Relaxed structures: RhAl3

One point defect at a time was put into RhAl3: Al vacancy; Rh vacancy; Al-on-Rh antisite. The perfect cell has 32 atoms. Its lattice was held, and the atoms relaxed.

A neutral Rh vacancy in RhAl3 (Pm-3m), 32-atom cell, relaxed in PBEsol (VASP):
{"group": "Pm-3m", "cell": {"a": 7.686}, "sites": [["Al", "12i", 0, 0.2494, 0.2494], ["Al", "12j", 0.2522, 0.2522, 0.5], ["Rh", "1b", 0.5, 0.5, 0.5], ["Rh", "3c", 0, 0.5, 0.5], ["Rh", "3d", 0, 0, 0.5]]}

A neutral Al-on-Rh antisite in RhAl3 (Pm-3m), 32-atom cell, relaxed in PBEsol (VASP):
{"group": "Pm-3m", "cell": {"a": 7.686}, "sites": [["Al", "1a", 0, 0, 0], ["Al", "12i", 0, 0.252, 0.252], ["Al", "12j", 0.2524, 0.2524, 0.5], ["Rh", "1b", 0.5, 0.5, 0.5], ["Rh", "3c", 0, 0.5, 0.5], ["Rh", "3d", 0, 0, 0.5]]}
